Relaxed structures: GaAlNP

One point defect at a time was put into GaAlNP: P vacancy; N-on-P antisite. The perfect cell has 52 atoms. Its lattice was held, and the atoms relaxed.

GaAlNP (R3m), relaxed in PBEsol:
{"group": "R3m", "cell": {"a": 3.428, "c": 17.874}, "sites": [["Al", "3a", 0, 0, 0.577], ["Ga", "3a", 0, 0, 0.4382], ["N", "3a", 0, 0, 0.9421], ["P", "3a", 0, 0, 0.0427]]}

A neutral P vacancy in GaAlNP (R3m), 52-atom cell, relaxed in PBEsol:
{"group": "R3", "cell": {"a": 12.358, "c": 17.874}, "sites": [["Al", "3a", 0, 0, 0.4224], ["Al", "9b", 0.0257, 0.4331, 0.0893], ["Al", "9b", 0.0532, 0.8709, 0.7576], ["Al", "9b", 0.1009, 0.7436, 0.0884], ["Al", "9b", 0.1687, 0.0486, 0.0896], ["Ga", "3a", 0, 0, 0.5621], ["Ga", "9b", 0.0287, 0.4299, 0.2292], ["Ga", "9b", 0.0377, 0.9004, 0.8978], ["Ga", "9b", 0.0881, 0.7322, 0.2281], ["Ga", "9b", 0.1902, 0.0624, 0.2289], ["N", "3a", 0, 0, 0.0687], ["N", "9b", 0.0293, 0.4398, 0.7244], ["N", "9b", 0.0521, 0.8722, 0.3907], ["N", "9b", 0.1049, 0.7426, 0.7226], ["N", "9b", 0.1815, 0.0528, 0.7234], ["P", "9b", 0.0398, 0.4524, 0.6242], ["P", "9b", 0.0592, 0.8788, 0.2901], ["P", "9b", 0.1171, 0.7434, 0.6224], ["P", "9b", 0.184, 0.0603, 0.6231]]}

A neutral N-on-P antisite in GaAlNP (R3m), 52-atom cell, relaxed in PBEsol:
{"group": "R3", "cell": {"a": 12.358, "c": 17.874}, "sites": [["Al", "3a", 0, 0, 0.4224], ["Al", "9b", 0.0266, 0.4363, 0.0897], ["Al", "9b", 0.0502, 0.8734, 0.761], ["Al", "9b", 0.1025, 0.7426, 0.0891], ["Al", "9b", 0.1783, 0.0507, 0.0845], ["Ga", "3a", 0, 0, 0.5627], ["Ga", "9b", 0.0305, 0.4342, 0.2298], ["Ga", "9b", 0.0423, 0.8871, 0.9032], ["Ga", "9b", 0.0948, 0.7364, 0.2288], ["Ga", "9b", 0.1818, 0.0567, 0.2255], ["N", "3a", 0, 0, 0.0422], ["N", "3a", 0, 0, 0.957], ["N", "9b", 0.0232, 0.4349, 0.7233], ["N", "9b", 0.051, 0.8722, 0.3898], ["N", "9b", 0.1007, 0.7457, 0.7264], ["N", "9b", 0.1796, 0.0517, 0.726], ["P", "9b", 0.0295, 0.4421, 0.6221], ["P", "9b", 0.0561, 0.8758, 0.2887], ["P", "9b", 0.11, 0.7461, 0.6254], ["P", "9b", 0.1812, 0.0577, 0.6252]]}
